BiIn2SbTe6 (Cm)

The starting structure is that of Sb2Te3 (R-3m), with 1/2 of the Sb replaced by In and 1/4 of the Sb replaced by Bi in one ordered arrangement.

Method
The geometry is from PBE+D3(BJ) (VASP, 450 eV cutoff) under symmetry constraints. Values from the machine-learned potential PET-MAD-S 1.6+D3(BJ) follow a separate relaxation.

Computing times, on virtual CPUs of a shared server
Method | k-points | One run
PBE+D3(BJ) (VASP) | 6×4×6 | 3.6 min on 2 CPUs
PET-MAD-S 1.6+D3(BJ) | n/a | under 1 s on 1 CPU
One run is the wall time to compute the 10-atom cell from scratch, at fixed geometry with those k-points, plus any analysis of its bands, orbitals and charges, which differs between methods.

Structure
The crystal is monoclinic (Cm). Its primitive cell in JSON:
{"lattice_angstrom": [[0.0, 4.3189, 0.0], [-0.8867, 0.0, 7.3458], [9.9246, -2.1595, -0.1133]], "species": ["In", "In", "Sb", "Te", "Te", "Te", "Te", "Te", "Te", "Bi"], "fractional": [[0.3992, 0.8007, 0.7984], [0.0992, 0.7003, 0.1983], [0.9016, 0.3011, 0.8031], [0.185, 0.4018, 0.37], [0.3172, 0.1082, 0.6344], [0.9968, 0.98, 0.9935], [0.6818, 0.8863, 0.3636], [0.8196, 0.6049, 0.6393], [0.5005, 0.5161, 0.0011], [0.5991, 0.2006, 0.1983]]}

In has 6 Te at 2.94 to 3.11 Å; Bi has 6 Te at 3.02 to 3.25 Å; Sb has 6 Te at 2.94 to 3.22 Å.

Stability
At 0 K, PET-MAD-S 1.6+D3(BJ) finds no imaginary vibration in a supercell of 80 atoms.

Properties
Formation energy (eV/atom): PBE+D3(BJ) gives −0.204, PET-MAD-S 1.6+D3(BJ) gives −0.319
Volume per atom (Å³): PBE+D3(BJ) gives 31.44, PET-MAD-S 1.6+D3(BJ) gives 32.10
Bulk modulus (GPa): PET-MAD-S 1.6+D3(BJ) gives 32

It has no band gap in PBE+D3(BJ).